Relaxed structures: Zn7S6Se

One point defect at a time was put into Zn7S6Se: S vacancy (site 3 of 6); S vacancy (site 6 of 6); Zn vacancy (site 2 of 7). The perfect cell has 42 atoms. Its lattice was held, and the atoms relaxed.

A neutral S vacancy (site 3 of 6) in Zn7S6Se (R3m), 42-atom cell, relaxed in r2SCAN:
41
Lattice="-5.7534 -3.3217 0 5.7534 -3.3217 0 1.9178 1.1072 21.9927" pbc="T T T"
Zn -1.957 -3.3 0.171
Zn 1.892 -3.309 0.165
Zn 5.728 -3.308 0.168
S -2.007 -3.271 2.512
S 1.873 -3.284 2.504
S 5.697 -3.304 2.506
Zn 1.815 -5.478 3.339
Zn -0.064 -2.214 3.286
Zn 3.801 -2.161 3.285
S -0.097 -2.212 5.632
S 3.783 -2.134 5.631
S 1.727 -5.428 5.704
Zn 3.728 -4.382 6.306
Zn 1.822 -1.04 6.306
Zn -0.199 -4.316 6.818
S 3.912 -4.378 8.638
S 1.91 -1.201 8.638
Zn -0.076 -2.624 9.167
Zn 4.152 -1.945 9.166
Zn -3.489 -2.416 9.473
S 0.067 -2.308 11.581
S 3.949 -2.227 11.58
S -3.78 -2.247 11.727
Zn 1.991 -1.199 12.398
Zn -1.803 -1.126 12.397
Zn 0.027 -4.446 12.502
S 0.045 -4.457 14.83
S -1.86 -1.129 14.767
S 1.965 -1.148 14.767
Zn -3.774 -2.25 15.569
Zn 0.047 -2.231 15.592
Zn 3.87 -2.249 15.592
S -3.816 -2.225 17.926
S 0.016 -2.222 17.94
S 3.847 -2.227 17.941
Zn -1.906 -3.33 18.729
Zn 1.928 -3.334 18.736
Zn 0.016 -0.005 18.727
Se -1.945 -3.31 21.199
Se 1.886 -3.307 21.211
Se 5.73 -3.306 21.197

A neutral S vacancy (site 3 of 6) in Zn7S6Se (R3m), 42-atom cell, relaxed in PBEsol:
41
Lattice="-5.7176 -3.3011 0 5.7176 -3.3011 0 1.9059 1.1004 21.8617" pbc="T T T"
Zn -1.945 -3.279 0.177
Zn 1.881 -3.289 0.171
Zn 5.693 -3.289 0.174
S -1.996 -3.25 2.503
S 1.864 -3.264 2.496
S 5.663 -3.286 2.498
Zn 1.804 -5.444 3.327
Zn -0.062 -2.203 3.273
Zn 3.78 -2.148 3.273
S -0.096 -2.204 5.607
S 3.764 -2.118 5.606
S 1.711 -5.391 5.679
Zn 3.705 -4.355 6.272
Zn 1.811 -1.033 6.272
Zn -0.195 -4.291 6.792
S 3.895 -4.345 8.589
S 1.898 -1.202 8.589
Zn -0.077 -2.613 9.107
Zn 4.131 -1.929 9.106
Zn -3.481 -2.393 9.407
S 0.066 -2.295 11.502
S 3.925 -2.213 11.502
S -3.76 -2.231 11.657
Zn 1.979 -1.191 12.315
Zn -1.792 -1.12 12.314
Zn 0.025 -4.417 12.427
S 0.043 -4.428 14.741
S -1.849 -1.122 14.671
S 1.951 -1.14 14.672
Zn -3.75 -2.236 15.471
Zn 0.045 -2.215 15.495
Zn 3.844 -2.235 15.496
S -3.792 -2.211 17.815
S 0.016 -2.207 17.83
S 3.822 -2.213 17.831
Zn -1.894 -3.309 18.613
Zn 1.916 -3.314 18.622
Zn 0.016 -0.005 18.611
Se -1.932 -3.29 21.07
Se 1.874 -3.286 21.084
Se 5.695 -3.285 21.069

A neutral S vacancy (site 6 of 6) in Zn7S6Se (R3m), 42-atom cell, relaxed in r2SCAN:
41
Lattice="-5.7534 -3.3217 0 5.7534 -3.3217 0 1.9178 1.1072 21.9927" pbc="T T T"
Zn 2.034 -3.342 0.003
Zn 0.074 -0.094 0.003
Zn -1.922 -3.32 0.117
S -1.884 -3.342 2.427
S 1.962 -3.337 2.359
S 0.035 -0.034 2.359
Zn -3.818 -2.225 3.171
Zn 0.047 -2.231 3.182
Zn 3.873 -2.25 3.177
S 1.91 -5.532 5.523
S -0.001 -2.213 5.533
S 3.834 -2.217 5.527
Zn -0.008 -4.428 6.329
Zn 3.824 -4.426 6.329
Zn 1.915 -1.101 6.324
S -0.045 -4.41 8.681
S 3.784 -4.401 8.685
S 1.88 -1.078 8.678
Zn 1.866 -5.512 9.497
Zn -0.045 -2.188 9.453
Zn 3.787 -2.184 9.496
S -0.081 -2.168 11.796
S 1.825 -5.494 11.856
S 3.752 -2.156 11.855
Zn 3.768 -4.391 12.603
Zn -0.085 -4.345 12.655
Zn 1.803 -1.077 12.655
S 3.755 -4.383 14.944
S -0.116 -4.279 15.015
S 1.73 -1.083 15.015
Zn 1.809 -5.463 15.647
Zn 3.717 -2.158 15.647
Zn -0.186 -2.108 16.119
S -3.827 -2.311 17.974
S 3.923 -2.175 17.974
Zn -1.575 -3.046 18.472
Zn -0.069 -0.438 18.471
Zn 2.302 -3.544 18.846
Se -1.81 -3.34 21.011
Se 0.068 -0.086 21.01
Se 1.956 -3.346 21.198

A neutral S vacancy (site 6 of 6) in Zn7S6Se (R3m), 42-atom cell, relaxed in PBEsol:
41
Lattice="-5.7176 -3.3011 0 5.7176 -3.3011 0 1.9059 1.1004 21.8617" pbc="T T T"
Zn 2.021 -3.322 -0.001
Zn 0.074 -0.093 -0.001
Zn -1.917 -3.296 0.122
S 1.948 -3.314 2.341
S 0.032 -0.032 2.34
S -1.875 -3.319 2.417
Zn -3.799 -2.209 3.151
Zn 0.046 -2.215 3.163
Zn 3.846 -2.236 3.157
S 1.896 -5.496 5.49
S -0.002 -2.198 5.501
S 3.809 -2.202 5.494
Zn -0.01 -4.4 6.292
Zn 3.799 -4.398 6.293
Zn 1.902 -1.093 6.287
S -0.044 -4.383 8.632
S 3.76 -4.373 8.636
S 1.869 -1.071 8.628
Zn 1.855 -5.478 9.445
Zn -0.044 -2.175 9.396
Zn 3.765 -2.17 9.444
S -0.079 -2.155 11.727
S 1.815 -5.461 11.79
S 3.731 -2.143 11.79
Zn 3.748 -4.365 12.531
Zn -0.082 -4.318 12.584
Zn 1.793 -1.072 12.584
S 3.737 -4.359 14.86
S -0.113 -4.249 14.931
S 1.716 -1.079 14.931
Zn 1.799 -5.43 15.557
Zn 3.695 -2.145 15.557
Zn -0.182 -2.096 16.029
S -3.802 -2.309 17.868
S 3.91 -2.158 17.868
Zn -1.555 -3.022 18.352
Zn -0.068 -0.449 18.351
Zn 2.279 -3.518 18.724
Se -1.798 -3.319 20.871
Se 0.067 -0.087 20.871
Se 1.937 -3.321 21.07

A neutral Zn vacancy (site 2 of 7) in Zn7S6Se (R3m), 42-atom cell, spin-polarized, relaxed in r2SCAN:
41
Lattice="-5.7534 -3.3217 0 5.7534 -3.3217 0 1.9178 1.1072 21.9927" pbc="T T T"
Zn -1.919 -3.322 0.242
Zn 1.922 -3.323 0.242
Zn 5.755 -3.318 0.242
S -1.915 -3.32 2.49
S 1.913 -3.319 2.489
S 0 -0.005 2.489
Zn 1.916 -5.536 3.196
Zn 3.835 -2.216 3.196
S -3.837 -2.215 5.545
S -0.002 -2.216 5.514
S 3.834 -2.216 5.545
Zn -0.002 -4.391 6.261
Zn -1.886 -1.128 6.261
Zn 1.883 -1.127 6.26
S -0.001 -4.427 8.636
S -1.917 -1.109 8.636
S 1.915 -1.109 8.635
Zn -3.836 -2.215 9.387
Zn -0.001 -2.215 9.396
Zn 3.835 -2.215 9.387
S -3.835 -2.215 11.747
S 3.836 -2.214 11.747
S 0 -2.214 11.753
Zn 0 -4.43 12.513
Zn 3.835 -4.428 12.513
Zn 1.919 -1.107 12.514
S 0.001 -4.429 14.868
S 3.836 -4.428 14.868
S 1.919 -1.106 14.869
Zn -3.835 -2.214 15.631
Zn 0 -2.214 15.629
Zn 3.837 -2.214 15.631
S -3.834 -2.214 17.98
S 0.001 -2.214 17.978
S 3.837 -2.214 17.98
Zn -1.916 -3.321 18.746
Zn 1.918 -3.322 18.746
Zn 0 0.001 18.746
Se -1.923 -3.325 21.21
Se 1.919 -3.313 21.209
Se 0.008 -0.003 21.209

A neutral Zn vacancy (site 2 of 7) in Zn7S6Se (R3m), 42-atom cell, spin-polarized, relaxed in PBEsol:
41
Lattice="-5.7176 -3.3011 0 5.7176 -3.3011 0 1.9059 1.1004 21.8617" pbc="T T T"
Zn -1.911 -3.304 0.257
Zn 1.913 -3.304 0.256
Zn 5.718 -3.293 0.256
S -1.877 -3.284 2.494
S 1.875 -3.284 2.493
S -0.001 -0.035 2.493
Zn -3.813 -2.201 3.169
Zn 3.811 -2.202 3.169
S -0.001 -2.202 5.418
S -3.813 -2.201 5.513
S 3.811 -2.202 5.513
Zn -0.001 -4.344 6.217
Zn -1.856 -1.13 6.217
Zn 1.854 -1.13 6.217
S 0 -4.399 8.58
S -1.904 -1.102 8.58
S 1.903 -1.102 8.579
Zn -3.812 -2.201 9.327
Zn 0 -2.201 9.337
Zn 3.811 -2.201 9.327
S -3.812 -2.201 11.674
S 0 -2.201 11.681
S 3.812 -2.201 11.674
Zn 0 -4.402 12.437
Zn 3.811 -4.401 12.437
Zn 1.907 -1.1 12.438
S 0 -4.402 14.778
S 3.811 -4.401 14.778
S 1.907 -1.1 14.779
Zn -3.811 -2.2 15.54
Zn 0 -2.201 15.538
Zn 3.812 -2.201 15.54
S -3.811 -2.2 17.874
S 0 -2.2 17.872
S 3.813 -2.2 17.874
Zn -1.904 -3.3 18.639
Zn 1.906 -3.301 18.639
Zn 0 0 18.639
Se -1.913 -3.305 21.087
Se 1.907 -3.291 21.087
Se 0.009 -0.004 21.087
